Relaxed structures: PdNiSi2

Films of PdNiSi2 with (010) faces were cut to different thicknesses. Each has the bulk's composition, and bare surfaces. Indices refer to the conventional cell of the ordered crystal (Pmn21). The in-plane lattice was held at the bulk's, and all atoms relaxed.

PdNiSi2 (Pmn21), relaxed in PBEsol:
{"group": "Pmn2_1", "cell": {"a": 3.391, "b": 5.363, "c": 5.825}, "sites": [["Ni", "2a", 0, 0.2559, 0.6925], ["Pd", "2a", 0, 0.761, 0.8152], ["Si", "2a", 0, 0.4315, 0.076], ["Si", "2a", 0, 0.9181, 0.4163]]}

The (010) surface of PdNiSi2 (Pmn21), 5.4 Å film, relaxed in PBEsol:
8
Lattice="5.8254 0 0 0 3.3911 0 0 0 17.4852" pbc="T T F"
Si 0.57 1.696 6.645
Pd 3.982 1.696 7.308
Ni 1.768 0 7.532
Si 5.331 0 8.32
Si 2.419 1.696 9.166
Ni 4.681 1.696 9.953
Pd 1.069 0 10.177
Si 3.482 0 10.84

The (010) surface of PdNiSi2 (Pmn21), 10.7 Å film, relaxed in PBEsol:
16
Lattice="5.8254 0 0 0 3.3911 0 0 0 22.8485" pbc="T T F"
Si 0.596 1.696 6.676
Pd 4.019 1.696 7.275
Ni 1.76 0 7.579
Si 5.28 0 8.316
Si 2.535 1.696 9.112
Pd 1.036 0 10.126
Ni 4.699 1.696 10.089
Si 3.376 0 10.973
Si 0.464 1.696 11.875
Pd 3.949 1.696 12.723
Ni 1.786 0 12.76
Si 5.448 0 13.737
Si 2.368 1.696 14.532
Ni 4.673 1.696 15.269
Pd 1.106 0 15.573
Si 3.509 0 16.173

The (010) surface of PdNiSi2 (Pmn21), 16.1 Å film, relaxed in PBEsol:
24
Lattice="5.8254 0 0 0 3.3911 0 0 0 28.2118" pbc="T T F"
Si 0.614 1.696 6.661
Pd 4.036 1.696 7.289
Ni 1.781 0 7.569
Si 5.314 0 8.309
Si 2.521 1.696 9.093
Pd 1.037 0 10.14
Ni 4.697 1.696 10.083
Si 3.374 0 10.965
Si 0.471 1.696 11.853
Pd 3.965 1.696 12.716
Ni 1.774 0 12.798
Si 5.368 0 13.723
Si 2.456 1.696 14.489
Ni 4.687 1.696 15.413
Pd 1.053 0 15.496
Si 3.384 0 16.358
Si 0.461 1.696 17.247
Ni 1.784 0 18.128
Pd 3.95 1.696 18.072
Si 5.434 0 19.119
Si 2.401 1.696 19.903
Ni 4.694 1.696 20.643
Pd 1.123 0 20.923
Si 3.527 0 21.551
